Relaxed structures: CoPt2Al

In CoPt2Al, one Al atom in 8 was replaced by Ge, In or Sn. All runs used one cell of 32 atoms, in which the atoms and the lattice relaxed.

CoPt2Al (I4/mmm), spin-polarized, relaxed in PBEsol:
{"group": "I4/mmm", "cell": {"a": 3.874, "c": 7.198}, "sites": [["Al", "2b", 0, 0, 0.5], ["Co", "2a", 0, 0, 0], ["Pt", "4d", 0, 0.5, 0.25]]}

CoPt2Al (I4/mmm), spin-polarized, relaxed in r2SCAN:
{"group": "I4/mmm", "cell": {"a": 3.922, "c": 7.172}, "sites": [["Al", "2b", 0, 0, 0.5], ["Co", "2a", 0, 0, 0], ["Pt", "4d", 0, 0.5, 0.25]]}

Ge substituting for Al in CoPt2Al (I4/mmm), 1 in 8, spin-polarized, relaxed in PBEsol:
{"group": "I4/mmm", "cell": {"a": 7.744, "c": 14.446}, "sites": [["Al", "2a", 0, 0, 0], ["Al", "4c", 0, 0.5, 0], ["Al", "8f", 0.25, 0.25, 0.25], ["Co", "4d", 0, 0.5, 0.25], ["Co", "4e", 0, 0, 0.2497], ["Co", "8h", 0.2481, 0.2481, 0], ["Ge", "2b", 0, 0, 0.5], ["Pt", "16n", 0, 0.25, 0.1251], ["Pt", "16n", 0, 0.2507, 0.3747]]}

Ge substituting for Al in CoPt2Al (I4/mmm), 1 in 8, spin-polarized, relaxed in r2SCAN:
{"group": "I4/mmm", "cell": {"a": 7.833, "c": 14.427}, "sites": [["Al", "2a", 0, 0, 0], ["Al", "4c", 0, 0.5, 0], ["Al", "8f", 0.25, 0.25, 0.25], ["Co", "4d", 0, 0.5, 0.25], ["Co", "4e", 0, 0, 0.2498], ["Co", "8h", 0.2476, 0.2476, 0], ["Ge", "2b", 0, 0, 0.5], ["Pt", "16n", 0, 0.25, 0.1251], ["Pt", "16n", 0, 0.2506, 0.3747]]}

In substituting for Al in CoPt2Al (I4/mmm), 1 in 8, spin-polarized, relaxed in PBEsol:
{"group": "I4/mmm", "cell": {"a": 7.773, "c": 14.51}, "sites": [["Al", "2a", 0, 0, 0], ["Al", "4c", 0, 0.5, 0], ["Al", "8f", 0.25, 0.25, 0.25], ["Co", "4d", 0, 0.5, 0.25], ["Co", "4e", 0, 0, 0.2493], ["Co", "8h", 0.2474, 0.2474, 0], ["In", "2b", 0, 0, 0.5], ["Pt", "16n", 0, 0.2492, 0.1247], ["Pt", "16n", 0, 0.254, 0.3708]]}

In substituting for Al in CoPt2Al (I4/mmm), 1 in 8, spin-polarized, relaxed in r2SCAN:
{"group": "I4/mmm", "cell": {"a": 7.876, "c": 14.446}, "sites": [["Al", "2a", 0, 0, 0], ["Al", "4c", 0, 0.5, 0], ["Al", "8f", 0.25, 0.25, 0.25], ["Co", "4d", 0, 0.5, 0.25], ["Co", "4e", 0, 0, 0.2492], ["Co", "8h", 0.2479, 0.2479, 0], ["In", "2b", 0, 0, 0.5], ["Pt", "16n", 0, 0.2492, 0.1248], ["Pt", "16n", 0, 0.2542, 0.3707]]}

Sn substituting for Al in CoPt2Al (I4/mmm), 1 in 8, spin-polarized, relaxed in PBEsol:
{"group": "I4/mmm", "cell": {"a": 7.767, "c": 14.547}, "sites": [["Al", "2a", 0, 0, 0], ["Al", "4c", 0, 0.5, 0], ["Al", "8f", 0.25, 0.25, 0.25], ["Co", "4d", 0, 0.5, 0.25], ["Co", "4e", 0, 0, 0.2488], ["Co", "8h", 0.2472, 0.2472, 0], ["Pt", "16n", 0, 0.2494, 0.1247], ["Pt", "16n", 0, 0.2539, 0.3711], ["Sn", "2b", 0, 0, 0.5]]}

Sn substituting for Al in CoPt2Al (I4/mmm), 1 in 8, spin-polarized, relaxed in r2SCAN:
{"group": "I4/mmm", "cell": {"a": 7.861, "c": 14.509}, "sites": [["Al", "2a", 0, 0, 0], ["Al", "4c", 0, 0.5, 0], ["Al", "8f", 0.25, 0.25, 0.25], ["Co", "4d", 0, 0.5, 0.25], ["Co", "4e", 0, 0, 0.2489], ["Co", "8h", 0.2473, 0.2473, 0], ["Pt", "16n", 0, 0.2494, 0.1248], ["Pt", "16n", 0, 0.2539, 0.3713], ["Sn", "2b", 0, 0, 0.5]]}
